Relaxed structures from a DFT study of Cd on Y's site in Y2O3 (Ia-3)

They can include metastable forms and reference structures, such as a clean host or a free molecule. Learned potentials proposed many of the starting structures, and made any amorphous part.

A periodic cell (CdO96Y63, charge -1), relaxed in r2SCAN:
160
Lattice="-10.6087 -10.6087 0 -10.6087 0 -10.6087 0 -10.6087 -10.6087" pbc="T T T"
Cd -21.214 -21.213 -21.213
O -12.161 -12.025 -20.122
O -14.875 -14.424 -19.837
O -17.282 -16.949 -19.715
Y -13.604 -15.916 -18.569
Y -12.901 -10.603 -18.584
Y -15.908 -13.258 -18.219
Y -10.611 -7.963 -18.228
O -17.286 -14.87 -17.403
O -14.535 -11.65 -17.401
O -9.224 -9.559 -17.394
O -16.949 -19.715 -17.282
O -14.87 -17.403 -17.287
O -11.644 -12.099 -17.272
O -14.413 -14.533 -16.957
O -19.715 -17.282 -16.949
O -12.093 -9.228 -16.93
Y -13.259 -18.219 -15.908
Y -15.907 -15.907 -15.907
Y -18.569 -13.604 -15.916
Y -13.257 -12.909 -15.913
Y -10.605 -10.606 -15.914
Y -7.956 -8.299 -15.912
O -14.424 -19.836 -14.875
O -17.402 -17.287 -14.87
O -12.098 -14.531 -14.87
O -9.111 -11.989 -14.867
O -14.421 -9.232 -14.867
O -11.65 -17.402 -14.535
O -16.956 -14.413 -14.533
O -14.869 -12.098 -14.531
O -9.562 -9.114 -14.528
O -11.649 -6.8 -14.532
O -14.532 -16.957 -14.413
O -19.836 -14.875 -14.424
O -9.232 -14.868 -14.421
O -11.984 -11.649 -14.412
O -6.686 -9.569 -14.418
Y -15.916 -18.569 -13.604
Y -10.608 -13.26 -13.605
Y -18.218 -15.908 -13.259
Y -12.908 -15.913 -13.258
Y -13.605 -10.609 -13.26
Y -8.303 -10.61 -13.26
Y -2.989 -10.607 -13.254
Y -12.92 -5.306 -13.262
Y -10.603 -18.585 -12.901
Y -15.913 -13.258 -12.909
Y -5.306 -13.262 -12.919
Y -10.608 -7.957 -12.916
O -12.025 -20.122 -12.16
O -9.228 -16.932 -12.093
O -14.531 -14.87 -12.098
O -6.69 -11.656 -12.104
O -17.271 -11.644 -12.1
O -11.985 -9.568 -12.101
O -9.229 -6.351 -12.106
O -11.648 -14.412 -11.984
O -20.12 -12.163 -12.027
O -9.568 -12.101 -11.985
O -14.866 -9.112 -11.989
O -4.287 -9.125 -11.989
O -6.35 -6.797 -11.986
O -11.66 -3.824 -11.994
O -17.401 -14.535 -11.65
O -3.824 -11.994 -11.659
O -12.104 -6.69 -11.656
O -12.099 -17.272 -11.644
O -6.8 -14.532 -11.649
O -14.411 -11.984 -11.649
O -9.116 -9.233 -11.65
Y -7.963 -18.228 -10.611
Y -10.606 -15.915 -10.605
Y -13.26 -13.605 -10.608
Y -18.584 -12.901 -10.603
Y -7.957 -12.915 -10.608
Y -15.914 -10.605 -10.606
Y -10.609 -10.609 -10.609
Y -5.303 -10.613 -10.612
Y -13.26 -8.303 -10.61
Y -2.633 -8.317 -10.616
Y -7.958 -7.613 -10.61
Y -10.612 -5.303 -10.613
Y -5.304 -5.305 -10.609
Y -13.254 -2.989 -10.607
O -9.114 -14.528 -9.562
O -12.101 -11.985 -9.568
O -17.394 -9.224 -9.559
O -6.806 -9.234 -9.569
O -14.418 -6.686 -9.569
O -3.816 -6.683 -9.568
O -9.118 -3.946 -9.573
O -9.558 -17.394 -9.224
O -14.868 -14.421 -9.232
O -16.931 -12.093 -9.228
O -6.351 -12.106 -9.229
O -11.65 -9.116 -9.233
O -1.095 -9.057 -9.192
O -9.569 -6.806 -9.234
O -11.989 -14.867 -9.112
O -9.232 -11.65 -9.117
O -14.527 -9.562 -9.114
O -3.946 -9.574 -9.118
O -6.687 -6.348 -9.12
O -11.989 -4.287 -9.125
O -9.193 -1.094 -9.059
Y -10.61 -13.261 -8.303
Y -15.912 -7.956 -8.299
Y -5.305 -7.96 -8.309
Y -10.616 -2.633 -8.317
Y -8.298 -15.912 -7.956
Y -18.228 -10.611 -7.963
Y -12.915 -10.608 -7.958
Y -7.613 -10.609 -7.958
Y -8.309 -5.305 -7.96
Y -2.999 -5.31 -7.959
Y -10.609 -7.958 -7.613
Y -5.302 -2.649 -7.614
O -14.532 -11.649 -6.8
O -9.234 -9.569 -6.806
O -11.986 -6.35 -6.797
O -1.382 -6.343 -6.794
O -6.685 -4.261 -6.805
O -9.569 -14.419 -6.686
O -11.656 -12.104 -6.69
O -6.348 -9.12 -6.687
O -4.261 -6.805 -6.685
O -9.568 -3.816 -6.683
O -6.796 -11.986 -6.35
O -12.106 -9.229 -6.351
O -9.12 -6.687 -6.348
O -3.816 -3.931 -6.348
O -6.794 -1.382 -6.343
Y -13.262 -12.92 -5.306
Y -10.613 -10.612 -5.304
Y -5.305 -10.609 -5.304
Y -7.96 -8.309 -5.304
Y -2.649 -7.614 -5.302
Y -10.609 -5.304 -5.305
Y -5.311 -5.311 -5.311
Y 0 -5.305 -5.305
Y -7.959 -2.999 -5.31
Y -5.304 0 -5.305
O -9.125 -11.989 -4.288
O -6.805 -6.685 -4.261
O -1.504 -3.936 -4.269
O -9.573 -9.119 -3.946
O -6.348 -3.816 -3.931
O -4.269 -1.504 -3.936
O -11.994 -11.659 -3.824
O -6.683 -9.568 -3.816
O -3.931 -6.348 -3.815
Y -10.606 -13.255 -2.989
Y -5.31 -7.959 -2.999
Y -8.317 -10.616 -2.633
Y -7.614 -5.302 -2.649
O -3.936 -4.269 -1.504
O -6.343 -6.794 -1.382
O -9.058 -9.193 -1.094
Y -5.304 -5.305 0

A periodic cell (CdO96Y63, charge +1, atomic moments summing to 1.8 μB), relaxed in r2SCAN:
160
Lattice="-10.6087 -10.6087 0 -10.6087 0 -10.6087 0 -10.6087 -10.6087" pbc="T T T"
O -12.082 -11.986 -20.183
O -14.864 -14.414 -19.848
O -17.295 -16.957 -19.724
Y -13.607 -15.908 -18.563
Y -12.918 -10.617 -18.552
Y -15.917 -13.262 -18.224
Y -10.584 -7.95 -18.215
O -17.295 -14.868 -17.407
O -14.534 -11.653 -17.41
O -9.227 -9.568 -17.405
O -16.957 -19.724 -17.294
O -14.869 -17.406 -17.294
O -11.655 -12.107 -17.304
O -19.725 -17.295 -16.957
O -14.425 -14.535 -16.959
O -12.102 -9.23 -16.98
Y -13.262 -18.223 -15.917
Y -15.916 -15.916 -15.916
Y -18.564 -13.606 -15.909
Y -13.264 -12.922 -15.913
Y -10.608 -10.613 -15.911
Y -7.954 -8.302 -15.904
O -14.414 -19.848 -14.864
O -17.407 -17.294 -14.869
O -12.105 -14.537 -14.871
O -9.119 -11.987 -14.871
O -14.418 -9.23 -14.875
O -11.653 -17.41 -14.534
O -16.959 -14.425 -14.535
O -14.871 -12.105 -14.538
O -9.568 -9.118 -14.538
O -11.653 -6.799 -14.54
O -14.535 -16.958 -14.425
O -19.848 -14.864 -14.413
O -9.231 -14.875 -14.418
O -11.988 -11.654 -14.427
O -6.679 -9.564 -14.419
Y -15.909 -18.563 -13.607
Y -10.609 -13.264 -13.605
Y -18.224 -15.917 -13.262
Y -12.923 -15.912 -13.264
Y -13.605 -10.609 -13.264
Y -8.302 -10.609 -13.259
Y -3.003 -10.635 -13.268
Y -12.917 -5.315 -13.264
Y -10.619 -18.552 -12.918
Y -15.912 -13.264 -12.922
Y -5.315 -13.265 -12.917
Y -10.609 -7.959 -12.917
O -11.988 -20.182 -12.082
O -9.23 -16.982 -12.102
O -14.538 -14.871 -12.105
O -17.304 -11.655 -12.108
O -6.681 -11.651 -12.1
O -11.989 -9.566 -12.103
O -9.231 -6.347 -12.1
O -11.654 -14.427 -11.988
O -20.183 -12.083 -11.987
O -9.566 -12.103 -11.989
O -14.871 -9.119 -11.987
O -4.238 -9.116 -11.988
O -6.344 -6.8 -11.989
O -11.651 -3.813 -11.992
O -12.108 -17.304 -11.655
O -17.411 -14.534 -11.653
O -6.8 -14.54 -11.653
O -14.427 -11.988 -11.654
O -3.814 -11.992 -11.651
O -9.116 -9.229 -11.652
O -12.1 -6.681 -11.65
Y -7.951 -18.216 -10.584
Y -10.613 -15.911 -10.608
Y -13.264 -13.605 -10.609
Y -18.553 -12.918 -10.618
Y -7.96 -12.917 -10.609
Y -15.911 -10.608 -10.613
Y -10.609 -10.609 -10.609
Y -5.308 -10.611 -10.605
Y -13.259 -8.302 -10.61
Y -2.666 -8.301 -10.601
Y -7.955 -7.613 -10.61
Y -10.605 -5.308 -10.611
Y -5.305 -5.305 -10.609
Y -13.268 -3.003 -10.634
O -9.119 -14.538 -9.568
O -12.103 -11.989 -9.566
O -17.405 -9.226 -9.568
O -6.792 -9.23 -9.565
O -14.419 -6.679 -9.565
O -3.808 -6.684 -9.566
O -9.111 -3.914 -9.563
O -9.568 -17.405 -9.226
O -14.875 -14.418 -9.23
O -16.981 -12.102 -9.23
O -6.348 -12.1 -9.231
O -11.653 -9.115 -9.229
O -1.036 -9.136 -9.231
O -9.565 -6.791 -9.23
O -11.988 -14.871 -9.119
O -9.23 -11.653 -9.115
O -14.538 -9.567 -9.118
O -3.914 -9.563 -9.111
O -6.681 -6.347 -9.114
O -11.988 -4.236 -9.117
O -9.231 -1.036 -9.137
Y -10.61 -13.259 -8.302
Y -15.904 -7.954 -8.302
Y -5.307 -7.954 -8.296
Y -10.6 -2.666 -8.301
Y -8.302 -15.904 -7.954
Y -18.215 -10.583 -7.95
Y -12.917 -10.609 -7.96
Y -7.613 -10.609 -7.955
Y -8.296 -5.307 -7.954
Y -2.995 -5.301 -7.956
Y -10.61 -7.955 -7.613
Y -5.309 -2.655 -7.611
O -14.54 -11.653 -6.8
O -9.231 -9.565 -6.791
O -1.37 -6.354 -6.805
O -11.988 -6.343 -6.801
O -6.684 -4.26 -6.794
O -9.565 -14.419 -6.679
O -11.651 -12.1 -6.681
O -6.348 -9.113 -6.681
O -4.26 -6.794 -6.684
O -9.566 -3.808 -6.684
O -6.805 -1.37 -6.354
O -6.801 -11.988 -6.344
O -12.1 -9.231 -6.347
O -9.114 -6.681 -6.347
O -3.812 -3.924 -6.349
Y -13.265 -12.916 -5.315
Y -10.611 -10.605 -5.308
Y -5.305 -10.609 -5.305
Y -7.955 -8.296 -5.306
Y -2.655 -7.612 -5.309
Y -10.609 -5.305 -5.305
Y -5.303 -5.303 -5.302
Y -0.001 -5.304 -5.305
Y -7.956 -2.995 -5.301
Y -5.305 -0.001 -5.305
O -6.794 -6.684 -4.26
O -1.494 -3.923 -4.261
O -9.117 -11.988 -4.238
O -9.563 -9.111 -3.914
O -6.35 -3.812 -3.924
O -4.261 -1.494 -3.924
O -11.992 -11.651 -3.813
O -6.685 -9.566 -3.808
O -3.924 -6.35 -3.812
Y -10.635 -13.268 -3.003
Y -5.301 -7.956 -2.995
Y -8.301 -10.601 -2.666
Y -7.612 -5.309 -2.655
O -3.924 -4.261 -1.494
O -6.354 -6.805 -1.37
O -9.138 -9.233 -1.035
Y -5.305 -5.305 -0.001
Cd -0.001 -0.001 -0.001

A periodic cell (CdO96Y63, charge -3), relaxed in r2SCAN:
160
Lattice="-10.6087 -10.6087 0 -10.6087 0 -10.6087 0 -10.6087 -10.6087" pbc="T T T"
O -14.896 -14.452 -19.841
O -17.28 -16.954 -19.712
O -12.491 -12.249 -19.734
Y -13.6 -15.907 -18.58
Y -12.943 -10.558 -18.546
Y -10.628 -7.975 -18.253
Y -15.872 -13.248 -18.221
O -17.268 -14.864 -17.396
O -9.222 -9.548 -17.394
O -16.954 -19.712 -17.28
O -14.865 -17.397 -17.269
O -14.543 -11.625 -17.341
O -11.585 -12.09 -17.18
O -19.712 -17.279 -16.953
O -14.392 -14.519 -16.947
O -12.072 -9.211 -16.879
Y -13.249 -18.221 -15.872
Y -15.893 -15.894 -15.894
Y -10.615 -15.892 -15.921
Y -18.579 -13.6 -15.907
Y -13.238 -12.885 -15.9
Y -15.921 -10.614 -15.892
Y -10.591 -10.589 -15.898
Y -5.307 -10.607 -15.913
Y -7.949 -8.284 -15.914
O -14.452 -19.841 -14.896
O -17.396 -17.269 -14.865
O -12.091 -14.506 -14.854
O -14.424 -9.227 -14.86
O -9.09 -11.982 -14.85
O -11.625 -17.341 -14.543
O -16.947 -14.393 -14.519
O -14.855 -12.091 -14.506
O -9.539 -9.094 -14.516
O -11.651 -6.806 -14.533
O -14.519 -16.947 -14.393
O -19.841 -14.894 -14.45
O -9.227 -14.86 -14.424
O -11.971 -11.627 -14.376
O -6.689 -9.565 -14.42
Y -15.906 -18.58 -13.6
Y -10.599 -13.246 -13.6
Y -8.293 -10.602 -13.252
Y -12.922 -5.316 -13.266
Y -18.22 -15.874 -13.249
Y -12.886 -15.899 -13.238
Y -13.6 -10.599 -13.246
Y -2.965 -10.641 -13.232
Y -10.559 -18.545 -12.943
Y -5.317 -13.267 -12.922
Y -15.9 -13.238 -12.886
Y -10.6 -7.955 -12.914
O -12.249 -19.733 -12.492
O -19.745 -12.479 -12.241
O -9.211 -16.879 -12.072
O -14.507 -14.854 -12.091
O -6.711 -11.666 -12.101
O -17.182 -11.587 -12.091
O -11.975 -9.566 -12.093
O -9.212 -6.365 -12.119
O -11.628 -14.375 -11.971
O -9.566 -12.094 -11.975
O -4.366 -9.157 -11.974
O -14.85 -9.09 -11.982
O -6.343 -6.785 -11.991
O -11.649 -3.902 -12.025
O -6.807 -14.533 -11.651
O -12.101 -6.711 -11.666
O -12.09 -17.18 -11.585
O -17.344 -14.542 -11.626
O -14.377 -11.971 -11.627
O -3.904 -12.026 -11.65
O -9.112 -9.232 -11.644
Y -2.626 -8.292 -10.654
Y -7.977 -18.253 -10.627
Y -15.893 -15.92 -10.615
Y -10.59 -15.897 -10.59
Y -13.247 -13.599 -10.598
Y -18.547 -12.941 -10.559
Y -7.955 -12.914 -10.599
Y -15.899 -10.591 -10.59
Y -10.604 -10.604 -10.604
Y -5.31 -10.623 -10.6
Y -13.252 -8.293 -10.602
Y -7.946 -7.611 -10.616
Y -15.913 -5.306 -10.607
Y -10.6 -5.31 -10.623
Y -13.233 -2.964 -10.64
O -12.094 -11.975 -9.566
O -6.83 -9.236 -9.555
O -14.42 -6.689 -9.565
O -3.82 -6.688 -9.571
O -9.11 -3.983 -9.575
O -9.095 -14.516 -9.538
O -17.395 -9.222 -9.549
O -9.549 -17.394 -9.221
O -14.861 -14.424 -9.227
O -16.881 -12.072 -9.212
O -6.365 -12.119 -9.212
O -11.645 -9.112 -9.231
O -1.2 -9.004 -9.165
O -9.555 -6.829 -9.236
O -11.974 -4.367 -9.157
O -11.983 -14.849 -9.09
O -9.232 -11.644 -9.112
O -3.984 -9.575 -9.11
O -14.517 -9.539 -9.095
O -6.682 -6.347 -9.123
O -9.168 -1.198 -9.008
Y -10.602 -13.252 -8.293
Y -5.307 -7.968 -8.314
Y -15.915 -7.949 -8.284
Y -10.654 -2.627 -8.292
Y -18.255 -10.627 -7.976
Y -12.914 -10.599 -7.955
Y -8.314 -5.307 -7.968
Y -2.995 -5.323 -7.966
Y -8.284 -15.914 -7.949
Y -7.611 -10.615 -7.946
Y -10.616 -7.946 -7.611
Y -5.3 -2.649 -7.61
O -14.533 -11.651 -6.806
O -9.236 -9.555 -6.829
O -11.991 -6.343 -6.786
O -1.384 -6.346 -6.798
O -6.688 -4.265 -6.81
O -9.565 -14.419 -6.688
O -11.666 -12.101 -6.71
O -6.347 -9.122 -6.682
O -4.266 -6.81 -6.688
O -9.57 -3.819 -6.688
O -12.119 -9.213 -6.364
O -3.821 -3.945 -6.357
O -6.785 -11.991 -6.343
O -9.123 -6.681 -6.347
O -6.799 -1.384 -6.347
Y -10.607 -15.912 -5.306
Y -13.267 -12.922 -5.316
Y -10.623 -10.6 -5.31
Y -7.967 -8.313 -5.307
Y -2.649 -7.609 -5.299
Y -5.314 -5.313 -5.314
Y -7.966 -2.995 -5.323
O -9.156 -11.974 -4.364
O -6.81 -6.688 -4.266
O -1.52 -3.947 -4.286
O -9.575 -9.11 -3.984
O -12.025 -11.65 -3.902
O -6.357 -3.82 -3.945
O -4.286 -1.52 -3.947
O -6.688 -9.569 -3.82
O -3.945 -6.357 -3.821
Y -10.64 -13.233 -2.966
Y -5.323 -7.966 -2.995
Y -8.293 -10.651 -2.626
Y -7.61 -5.299 -2.649
O -3.948 -4.286 -1.52
O -6.347 -6.798 -1.384
O -9.009 -9.166 -1.198
Cd -0.471 -0.472 -0.471

A periodic cell (CdO96Y63, charge -2, atomic moments summing to 0.6 μB), relaxed in r2SCAN:
160
Lattice="-10.6087 -10.6087 0 -10.6087 0 -10.6087 0 -10.6087 -10.6087" pbc="T T T"
O -12.302 -12.122 -19.933
O -14.879 -14.433 -19.844
O -17.284 -16.954 -19.716
Y -13.599 -15.906 -18.578
Y -12.921 -10.583 -18.561
Y -10.619 -7.979 -18.25
Y -15.889 -13.254 -18.222
O -17.28 -14.866 -17.401
O -14.537 -11.641 -17.374
O -9.225 -9.557 -17.396
O -16.954 -19.716 -17.284
O -14.866 -17.401 -17.281
O -11.617 -12.098 -17.223
O -19.715 -17.284 -16.954
O -14.405 -14.529 -16.952
O -12.081 -9.218 -16.908
Y -13.254 -18.222 -15.889
Y -15.902 -15.902 -15.902
Y -10.613 -15.905 -15.916
Y -18.577 -13.599 -15.906
Y -13.25 -12.902 -15.907
Y -15.916 -10.613 -15.905
Y -10.599 -10.599 -15.908
Y -5.306 -10.608 -15.912
Y -7.956 -8.295 -15.916
O -14.433 -19.844 -14.88
O -17.401 -17.281 -14.866
O -12.095 -14.52 -14.862
O -9.102 -11.986 -14.857
O -14.421 -9.23 -14.866
O -11.64 -17.374 -14.537
O -16.952 -14.406 -14.529
O -14.862 -12.096 -14.52
O -9.552 -9.106 -14.522
O -11.65 -6.803 -14.535
O -14.529 -16.953 -14.405
O -19.844 -14.88 -14.433
O -9.229 -14.866 -14.421
O -11.978 -11.639 -14.394
O -6.686 -9.565 -14.419
Y -15.906 -18.578 -13.599
Y -10.605 -13.254 -13.602
Y -18.221 -15.89 -13.254
Y -13.601 -10.605 -13.254
Y -8.297 -10.607 -13.257
Y -12.916 -5.311 -13.262
Y -12.902 -15.906 -13.25
Y -2.974 -10.632 -13.234
Y -10.583 -18.561 -12.921
Y -15.906 -13.25 -12.902
Y -5.311 -13.262 -12.916
Y -10.605 -7.956 -12.915
O -12.122 -19.933 -12.301
O -9.218 -16.909 -12.08
O -14.52 -14.862 -12.095
O -19.933 -12.302 -12.122
O -6.702 -11.658 -12.101
O -17.223 -11.618 -12.098
O -11.98 -9.568 -12.097
O -9.219 -6.361 -12.111
O -11.639 -14.394 -11.978
O -9.568 -12.098 -11.981
O -14.857 -9.102 -11.986
O -4.322 -9.139 -11.978
O -6.347 -6.792 -11.99
O -11.646 -3.873 -12.01
O -6.803 -14.535 -11.65
O -12.1 -6.703 -11.658
O -12.098 -17.223 -11.618
O -17.374 -14.538 -11.64
O -14.394 -11.978 -11.639
O -3.873 -12.01 -11.646
O -9.114 -9.232 -11.647
Y -7.979 -18.25 -10.619
Y -15.904 -15.916 -10.613
Y -10.599 -15.908 -10.599
Y -13.254 -13.602 -10.605
Y -18.561 -12.921 -10.583
Y -7.956 -12.915 -10.605
Y -15.908 -10.6 -10.599
Y -10.606 -10.606 -10.606
Y -5.303 -10.615 -10.604
Y -13.257 -8.297 -10.607
Y -2.629 -8.301 -10.627
Y -7.951 -7.613 -10.609
Y -15.912 -5.306 -10.608
Y -10.604 -5.303 -10.615
Y -13.234 -2.974 -10.632
O -9.106 -14.522 -9.552
O -12.097 -11.981 -9.568
O -17.396 -9.225 -9.557
O -6.816 -9.233 -9.56
O -14.419 -6.686 -9.565
O -3.819 -6.681 -9.566
O -9.108 -3.962 -9.569
O -9.557 -17.396 -9.224
O -14.866 -14.421 -9.229
O -16.909 -12.081 -9.218
O -6.361 -12.111 -9.219
O -11.647 -9.114 -9.232
O -1.134 -9.06 -9.198
O -9.559 -6.817 -9.233
O -11.986 -14.857 -9.102
O -9.232 -11.647 -9.114
O -14.522 -9.552 -9.106
O -3.962 -9.569 -9.108
O -6.683 -6.346 -9.12
O -11.978 -4.322 -9.139
O -9.198 -1.134 -9.06
Y -10.606 -13.257 -8.297
Y -15.916 -7.956 -8.295
Y -5.305 -7.961 -8.309
Y -10.627 -2.629 -8.301
Y -8.295 -15.916 -7.956
Y -18.25 -10.619 -7.979
Y -12.915 -10.605 -7.956
Y -7.612 -10.609 -7.951
Y -8.308 -5.306 -7.961
Y -2.996 -5.315 -7.962
Y -10.609 -7.952 -7.612
Y -5.303 -2.647 -7.613
O -14.534 -11.651 -6.803
O -9.233 -9.56 -6.817
O -11.99 -6.347 -6.792
O -1.38 -6.349 -6.8
O -6.685 -4.263 -6.804
O -9.565 -14.419 -6.686
O -11.658 -12.101 -6.702
O -6.345 -9.12 -6.683
O -4.263 -6.804 -6.685
O -9.567 -3.819 -6.681
O -12.111 -9.219 -6.361
O -3.818 -3.935 -6.354
O -6.792 -11.99 -6.347
O -9.12 -6.683 -6.345
O -6.8 -1.381 -6.349
Y -10.608 -15.912 -5.306
Y -13.262 -12.916 -5.311
Y -10.614 -10.604 -5.303
Y -7.961 -8.309 -5.305
Y -2.647 -7.613 -5.303
Y -5.31 -5.31 -5.31
Y -7.962 -2.996 -5.315
O -9.139 -11.978 -4.323
O -6.804 -6.685 -4.263
O -1.514 -3.941 -4.279
O -9.569 -9.108 -3.962
O -12.009 -11.646 -3.873
O -6.354 -3.818 -3.935
O -4.278 -1.515 -3.941
O -6.681 -9.567 -3.819
O -3.935 -6.354 -3.818
Y -10.632 -13.234 -2.974
Y -5.315 -7.962 -2.996
Y -8.301 -10.627 -2.629
Y -7.613 -5.303 -2.647
O -3.941 -4.278 -1.515
O -6.349 -6.8 -1.38
O -9.06 -9.199 -1.133
Cd -0.221 -0.221 -0.221

A periodic cell (CdO48Y31, charge -3), relaxed in r2SCAN:
80
Lattice="0 0 -10.6087 0 10.6087 0 10.6087 0 0" pbc="T T T"
Y 7.953 7.614 -10.587
Y 2.65 8.267 -10.554
O 3.792 1.382 -9.556
O 6.757 3.921 -9.588
O 1.494 6.61 -9.581
O 1.053 3.793 -9.229
O 6.334 6.755 -9.22
O 8.8 9.034 -9.241
O 4.355 9.123 -9.222
O 6.609 1.03 -9.116
O 3.936 4.27 -9.108
O 9.218 6.252 -9.126
O 9.236 1.81 -9.036
O 1.574 9.236 -8.801
Y 5.294 2.637 -8.312
Y 10.551 7.957 -8.269
Y 8.266 0.057 -7.96
Y 2.298 5.294 -7.974
Y 7.611 5.26 -7.974
Y 2.993 10.584 -7.956
Y 10.582 2.655 -7.617
Y 5.347 7.971 -7.614
O 1.381 1.055 -6.818
O 9.217 4.274 -6.757
O 3.938 6.344 -6.815
O 6.686 9.584 -6.762
O 4.269 1.503 -6.674
O 6.343 3.796 -6.672
O 1.022 6.758 -6.69
O 9.577 9.112 -6.613
O 9.123 1.389 -6.254
O 1.502 3.937 -6.341
O 6.811 6.669 -6.347
O 3.853 9.218 -6.337
Y 2.636 7.612 -5.352
Y -0.001 -0.001 -5.307
Y 5.304 0 -5.307
Y 2.636 2.299 -5.316
Y 7.97 2.996 -5.263
Y -0.001 5.304 -5.306
Y 5.303 5.304 -5.307
Y 7.97 8.309 -5.297
O 1.484 9.219 -4.359
O 6.754 1.391 -4.276
O 3.796 3.938 -4.267
O 9.104 6.671 -4.273
O 1.029 1.496 -4.001
O 3.921 1.023 -3.853
O 9.583 3.849 -3.924
O 1.39 6.335 -3.856
O 4.262 6.812 -3.942
O 6.337 9.105 -3.94
O 6.669 4.264 -3.799
O 9.225 9.554 -3.796
Y 5.259 2.637 -2.999
Y 0.023 7.954 -2.997
Y 7.613 0.024 -2.658
Y 2.341 10.552 -2.654
Y 2.995 5.347 -2.64
Y 8.309 5.314 -2.64
Y 0.056 2.651 -2.344
Y 5.313 7.971 -2.302
O 9.033 1.37 -1.811
O 1.368 8.802 -1.576
O 1.388 4.357 -1.487
O 6.67 6.338 -1.506
O 3.996 9.577 -1.499
O 6.252 1.485 -1.392
O 1.809 1.575 -1.375
O 4.272 3.854 -1.393
O 9.553 6.815 -1.385
O 6.814 9.226 -1.057
O 9.111 3.998 -1.034
O 3.848 6.687 -1.027
Y 7.957 2.342 -0.059
Y 5.303 0 -0.003
Y 2.654 2.994 -0.027
Y 5.303 5.304 -0.002
Y 10.607 5.304 -0.002
Cd 10.607 10.608 -0.003

A periodic cell (CdO48Y31, charge +1, net moment 2 μB), relaxed in HSE06:
80
Lattice="0 0 -10.6087 0 10.6087 0 10.6087 0 0" pbc="T T T"
Y 2.661 3.011 -10.574
O 3.827 1.389 -9.567
O 6.802 3.924 -9.569
O 1.491 6.699 -9.562
O 9.143 9.248 -9.593
O 9.587 1.466 -9.25
O 1.043 3.828 -9.222
O 6.348 6.803 -9.241
O 4.229 9.125 -9.227
O 6.698 1.049 -9.119
O 3.923 4.262 -9.119
O 9.225 6.376 -9.129
O 1.36 9.588 -9.146
Y 5.315 2.661 -8.301
Y -0.001 7.941 -8.31
Y 2.309 5.315 -7.95
Y 7.61 5.314 -7.958
Y 3.01 0.037 -7.949
Y 8.306 10.606 -7.944
Y 0.035 2.662 -7.6
Y 5.297 7.957 -7.614
O 1.387 1.044 -6.783
O 9.237 4.257 -6.807
O 3.92 6.357 -6.793
O 6.684 9.569 -6.804
O 4.261 1.492 -6.687
O 6.356 3.818 -6.689
O 1.041 6.802 -6.687
O 9.561 9.117 -6.702
O 9.123 1.384 -6.381
O 6.787 6.686 -6.357
O 3.803 9.238 -6.354
O 1.491 3.924 -6.349
Y 10.606 0.002 -5.306
Y 2.66 2.31 -5.296
Y 7.956 2.997 -5.312
Y 5.301 5.302 -5.309
Y 10.606 5.305 -5.308
Y 2.652 7.611 -5.297
Y 7.947 8.299 -5.322
Y 5.302 10.606 -5.306
O 6.801 1.369 -4.262
O 3.817 3.921 -4.254
O 9.112 6.685 -4.262
O 1.481 9.226 -4.235
O 1.048 1.492 -3.912
O 9.568 3.807 -3.927
O 4.253 6.788 -3.925
O 6.348 9.113 -3.925
O 3.922 1.042 -3.809
O 6.685 4.254 -3.823
O 1.369 6.349 -3.809
O 9.218 9.561 -3.829
Y 5.313 2.653 -3
Y 10.574 7.944 -3.014
Y 2.3 0 -2.67
Y 2.996 5.298 -2.654
Y 8.297 5.288 -2.662
Y 7.596 10.575 -2.667
Y 10.605 2.667 -2.304
Y 5.287 7.948 -2.313
O 9.247 1.018 -1.467
O 1.383 4.23 -1.486
O 6.684 6.349 -1.498
O 3.908 9.562 -1.493
O 6.375 1.481 -1.385
O 4.256 3.804 -1.373
O 9.561 6.782 -1.392
O 1.018 9.144 -1.363
O 1.464 1.361 -1.022
O 9.117 3.909 -1.049
O 3.806 6.684 -1.042
O 6.78 9.219 -1.05
Cd 0 0.001 -0.001
Y 7.94 2.301 -0.002
Y 0 5.305 -0.004
Y 5.304 5.303 -0.004
Y 7.943 7.597 -0.036
Y 2.665 8.307 -0.004
Y 5.304 10.607 -0.001
